Relaxed structures: NaLiMn2O4

A uniaxial stress strained NaLiMn2O4 along [001]. Positive strain is tensile. Indices refer to the conventional cell of the ordered crystal (Pmm2). The atoms and the rest of the lattice relaxed, so that the only stress is the imposed one.

NaLiMn2O4 (P2), -1% uniaxial strain along [001], spin-polarized, relaxed in PBEsol (Quantum ESPRESSO):
{"group": "P2", "cell": {"a": 2.817, "b": 5.993, "c": 4.685, "beta": 90.07}, "sites": [["Li", "1d", 0.5, 0.3714, 0.5], ["Mn", "1a", 0, 0.1275, 0], ["Mn", "1d", 0.5, 0.8752, 0.5], ["Na", "1a", 0, 0.6204, 0], ["O", "1b", 0, 0.0983, 0.5], ["O", "1b", 0, 0.6603, 0.5], ["O", "1c", 0.5, 0.3343, 0], ["O", "1c", 0.5, 0.9126, 0]]}

NaLiMn2O4 (P2), -2% uniaxial strain along [001], spin-polarized, relaxed in PBEsol (Quantum ESPRESSO):
{"group": "P2", "cell": {"a": 2.822, "b": 5.933, "c": 4.701, "beta": 90.07}, "sites": [["Li", "1b", 0, 0.373, 0.5], ["Mn", "1b", 0, 0.875, 0.5], ["Mn", "1c", 0.5, 0.1274, 0], ["Na", "1c", 0.5, 0.6204, 0], ["O", "1a", 0, 0.335, 0], ["O", "1a", 0, 0.9114, 0], ["O", "1d", 0.5, 0.0994, 0.5], ["O", "1d", 0.5, 0.6584, 0.5]]}

NaLiMn2O4 (P2), -3% uniaxial strain along [001], spin-polarized, relaxed in PBEsol (Quantum ESPRESSO):
{"group": "P2", "cell": {"a": 2.827, "b": 5.872, "c": 4.715, "beta": 90.06}, "sites": [["Li", "1b", 0, 0.3742, 0.5], ["Mn", "1b", 0, 0.8747, 0.5], ["Mn", "1c", 0.5, 0.1274, 0], ["Na", "1c", 0.5, 0.6204, 0], ["O", "1a", 0, 0.3358, 0], ["O", "1a", 0, 0.9103, 0], ["O", "1d", 0.5, 0.1005, 0.5], ["O", "1d", 0.5, 0.6567, 0.5]]}

NaLiMn2O4 (P2), -3% uniaxial strain along [001], other dimensions held, spin-polarized, relaxed in PBEsol (Quantum ESPRESSO):
{"group": "P2", "cell": {"a": 2.813, "b": 5.872, "c": 4.669, "beta": 90.06}, "sites": [["Li", "1d", 0.5, 0.3748, 0.5], ["Mn", "1a", 0, 0.1278, 0], ["Mn", "1d", 0.5, 0.8743, 0.5], ["Na", "1a", 0, 0.6203, 0], ["O", "1b", 0, 0.1008, 0.5], ["O", "1b", 0, 0.6556, 0.5], ["O", "1c", 0.5, 0.3366, 0], ["O", "1c", 0.5, 0.9099, 0]]}
